Relaxed structures: Ba4Zr2HfTiO12

The amount of N in Ba4Zr2HfTiO12 was varied, by putting it in place of one O atom (site 5 of 5) in cells of 40 and 20 atoms. In each cell the atoms and the lattice relaxed.

N substituting for O (site 5 of 5) in Ba4Zr2HfTiO12 (I4mm), 4.17% N, spin-polarized, relaxed in r2SCAN (VASP):
40
Lattice="5.8382 -5.8382 0 -5.8607 -5.8607 0 0 0 -8.3968" pbc="T T T"
Ba -0.006 -8.785 -6.632
Ba 2.924 -5.855 -6.632
Ba -2.947 -5.844 -6.632
O -2.93 -2.93 -6.595
Ba -0.016 -2.914 -6.632
O 2.919 -2.919 -6.591
O 0 0 -6.576
O -0.011 -5.849 -6.522
Ti -0.011 -5.849 -4.624
O -1.418 -7.256 -4.545
O 1.404 -7.264 -4.499
O -4.404 -4.404 -4.464
O -1.426 -4.435 -4.499
O 1.395 -4.443 -4.545
Zr -2.93 -2.93 -4.509
Zr 2.919 -2.919 -4.541
O -1.457 -1.457 -4.464
Hf 0 0 -4.545
O 4.384 -4.384 -4.412
O 1.455 -1.455 -4.412
Ba -0.01 -8.73 -2.436
Ba 2.87 -5.851 -2.436
Ba -2.892 -5.848 -2.436
O -0.011 -5.849 -2.383
Ba -0.013 -2.969 -2.436
O -2.93 -2.93 -2.397
N 2.919 -2.919 -2.398
O 0 0 -2.313
Ti 0 0 -0.425
O 1.443 -7.304 -0.264
Hf -0.011 -5.849 -0.344
O -4.445 -4.445 -0.297
O -1.466 -4.395 -0.264
O 4.421 -4.421 -0.326
Zr -2.93 -2.93 -0.313
Zr 2.919 -2.919 -0.269
O -1.416 -1.416 -0.297
O 1.417 -1.417 -0.326
O -1.46 -7.298 -0.209
O 1.438 -4.401 -0.209

N substituting for O (site 5 of 5) in Ba4Zr2HfTiO12 (I4mm), 4.17% N, spin-polarized, relaxed in PBEsol (VASP):
40
Lattice="5.8245 -5.8245 0 -5.8309 -5.8309 0 0 0 -8.2844" pbc="T T T"
Ba 0.002 -8.745 -6.533
Ba -2.921 -5.822 -6.533
Ba 2.914 -5.833 -6.533
O -2.915 -2.915 -6.508
Ba -0.009 -2.91 -6.533
O 2.912 -2.912 -6.506
O 0 0 -6.534
O -0.003 -5.828 -6.442
O -1.407 -7.231 -4.467
Ti -0.003 -5.828 -4.514
O 1.4 -4.424 -4.467
Zr 2.912 -2.912 -4.452
Hf 0 0 -4.474
O 1.408 -7.239 -4.436
O -4.381 -4.381 -4.416
O -1.414 -4.417 -4.436
O 4.377 -4.377 -4.415
Zr -2.915 -2.915 -4.445
O -1.45 -1.45 -4.416
O 1.448 -1.448 -4.415
Ba -0.001 -8.72 -2.393
Ba -2.895 -5.826 -2.393
O -0.003 -5.828 -2.386
Ba 2.889 -5.83 -2.393
O -2.915 -2.915 -2.366
Ba -0.005 -2.936 -2.393
N 2.912 -2.912 -2.366
O 0 0 -2.298
Ti 0 0 -0.361
O 1.447 -7.278 -0.271
Hf -0.003 -5.828 -0.33
O -4.42 -4.42 -0.292
O -1.453 -4.378 -0.271
O 4.417 -4.417 -0.291
Zr -2.915 -2.915 -0.305
Zr 2.912 -2.912 -0.295
O -1.411 -1.411 -0.292
O 1.408 -1.408 -0.291
O -1.449 -7.273 -0.225
O 1.442 -4.382 -0.225

N substituting for O (site 5 of 5) in Ba4Zr2HfTiO12 (I4mm), 8.33% N, spin-polarized, relaxed in r2SCAN (VASP):
20
Lattice="-5.8416 -0.0222 4.2482 -0.0222 -5.8416 4.2482 0.0222 5.8416 4.2482" pbc="T T T"
O 0 0 1.889
Hf 0 0 3.91
O -1.454 1.454 4.049
O -1.451 -1.451 4.05
Ba -2.969 -0.009 6.018
Ba 0.009 2.969 6.018
O -2.932 -2.932 6.074
O 0 0 6.149
N -2.91 2.91 6.068
Ti 0 0 8.004
O -4.459 -4.459 8.142
Zr -2.932 -2.932 8.143
O -1.405 -1.405 8.142
O -1.414 1.414 8.159
Zr -2.91 2.91 8.22
O -4.405 4.405 8.159
O -4.388 -1.476 8.297
O -4.391 1.429 8.299
Ba -5.85 -2.991 10.266
Ba -2.873 -0.014 10.266

N substituting for O (site 5 of 5) in Ba4Zr2HfTiO12 (I4mm), 8.33% N, spin-polarized, relaxed in PBEsol (VASP):
20
Lattice="-5.8119 -0.0219 4.2137 -0.0219 -5.8119 4.2137 0.0219 5.8119 4.2137" pbc="T T T"
O 0 0 1.852
Hf 0 0 3.878
O -1.444 -1.444 4.023
O -1.446 1.446 4.032
O -2.917 -2.917 6.025
Ba -2.949 -0.006 5.963
N -2.895 2.895 6.018
Ba 0.006 2.949 5.963
O 0 0 6.095
Ti 0 0 7.947
O -4.436 -4.436 8.081
Zr -2.917 -2.917 8.082
O -1.398 -1.398 8.081
O -1.406 1.406 8.091
Zr -2.895 2.895 8.141
O -4.384 4.384 8.091
O -4.366 -1.468 8.245
O -4.368 1.422 8.237
Ba -5.818 -2.971 10.176
Ba -2.863 -0.016 10.176
